Relaxed structures: In3AlN4

Biaxial strain was applied to In3AlN4 in the (001) plane. Positive strain is tensile. Indices refer to the conventional cell of the ordered crystal (P-43m). The atoms and the rest of the lattice relaxed, so that the only stress is the imposed one.

In3AlN4 (P-43m), -1% biaxial strain in the (001) plane, relaxed in r2SCAN (VASP):
{"group": "P-42m", "cell": {"a": 4.789, "c": 4.896}, "sites": [["Al", "1b", 0.5, 0.5, 0.5], ["In", "1c", 0, 0, 0.5], ["In", "2e", 0, 0.5, 0], ["N", "4n", 0.2715, 0.2715, 0.2709]]}

In3AlN4 (P-43m), -1% biaxial strain in the (001) plane, relaxed in PBEsol (Quantum ESPRESSO):
{"group": "P-42m", "cell": {"a": 4.773, "c": 4.881}, "sites": [["Al", "1b", 0.5, 0.5, 0.5], ["In", "1c", 0, 0, 0.5], ["In", "2e", 0, 0.5, 0], ["N", "4n", 0.2703, 0.2703, 0.2698]]}

In3AlN4 (P-43m), -1% biaxial strain in the (001) plane, relaxed in r2SCAN+rVV10 (VASP):
{"group": "P-42m", "cell": {"a": 4.779, "c": 4.888}, "sites": [["Al", "1b", 0.5, 0.5, 0.5], ["In", "1c", 0, 0, 0.5], ["In", "2e", 0, 0.5, 0], ["N", "4n", 0.2715, 0.2715, 0.2709]]}

In3AlN4 (P-43m), +1% biaxial strain in the (001) plane, relaxed in r2SCAN (VASP):
{"group": "P-42m", "cell": {"a": 4.885, "c": 4.775}, "sites": [["Al", "1b", 0.5, 0.5, 0.5], ["In", "1c", 0, 0, 0.5], ["In", "2e", 0, 0.5, 0], ["N", "4n", 0.271, 0.271, 0.2716]]}

In3AlN4 (P-43m), +1% biaxial strain in the (001) plane, relaxed in PBEsol (Quantum ESPRESSO):
{"group": "P-42m", "cell": {"a": 4.869, "c": 4.758}, "sites": [["Al", "1b", 0.5, 0.5, 0.5], ["In", "1c", 0, 0, 0.5], ["In", "2e", 0, 0.5, 0], ["N", "4n", 0.2699, 0.2699, 0.2705]]}

In3AlN4 (P-43m), +1% biaxial strain in the (001) plane, relaxed in r2SCAN+rVV10 (VASP):
{"group": "P-42m", "cell": {"a": 4.875, "c": 4.764}, "sites": [["Al", "1b", 0.5, 0.5, 0.5], ["In", "1c", 0, 0, 0.5], ["In", "2e", 0, 0.5, 0], ["N", "4n", 0.2711, 0.2711, 0.2717]]}

In3AlN4 (P-43m), +2% biaxial strain in the (001) plane, relaxed in r2SCAN (VASP):
{"group": "P-42m", "cell": {"a": 4.934, "c": 4.711}, "sites": [["Al", "1b", 0.5, 0.5, 0.5], ["In", "1c", 0, 0, 0.5], ["In", "2e", 0, 0.5, 0], ["N", "4n", 0.2708, 0.2708, 0.272]]}

In3AlN4 (P-43m), +2% biaxial strain in the (001) plane, relaxed in PBEsol (Quantum ESPRESSO):
{"group": "P-42m", "cell": {"a": 4.917, "c": 4.694}, "sites": [["Al", "1b", 0.5, 0.5, 0.5], ["In", "1c", 0, 0, 0.5], ["In", "2e", 0, 0.5, 0], ["N", "4n", 0.2697, 0.2697, 0.2709]]}

In3AlN4 (P-43m), +2% biaxial strain in the (001) plane, relaxed in r2SCAN+rVV10 (VASP):
{"group": "P-42m", "cell": {"a": 4.924, "c": 4.699}, "sites": [["Al", "1b", 0.5, 0.5, 0.5], ["In", "1c", 0, 0, 0.5], ["In", "2e", 0, 0.5, 0], ["N", "4n", 0.2708, 0.2708, 0.2721]]}

In3AlN4 (P-43m), +2% biaxial strain in the (001) plane, other dimensions held, relaxed in r2SCAN (VASP):
{"group": "P-42m", "cell": {"a": 4.934, "c": 4.837}, "sites": [["Al", "1b", 0.5, 0.5, 0.5], ["In", "1c", 0, 0, 0.5], ["In", "2e", 0, 0.5, 0], ["N", "4n", 0.2709, 0.2709, 0.2714]]}

In3AlN4 (P-43m), +2% biaxial strain in the (001) plane, other dimensions held, relaxed in PBEsol (Quantum ESPRESSO):
{"group": "P-42m", "cell": {"a": 4.917, "c": 4.821}, "sites": [["Al", "1b", 0.5, 0.5, 0.5], ["In", "1c", 0, 0, 0.5], ["In", "2e", 0, 0.5, 0], ["N", "4n", 0.2698, 0.2698, 0.2703]]}

In3AlN4 (P-43m), +2% biaxial strain in the (001) plane, other dimensions held, relaxed in r2SCAN+rVV10 (VASP):
{"group": "P-42m", "cell": {"a": 4.924, "c": 4.827}, "sites": [["Al", "1b", 0.5, 0.5, 0.5], ["In", "1c", 0, 0, 0.5], ["In", "2e", 0, 0.5, 0], ["N", "4n", 0.2709, 0.2709, 0.2714]]}
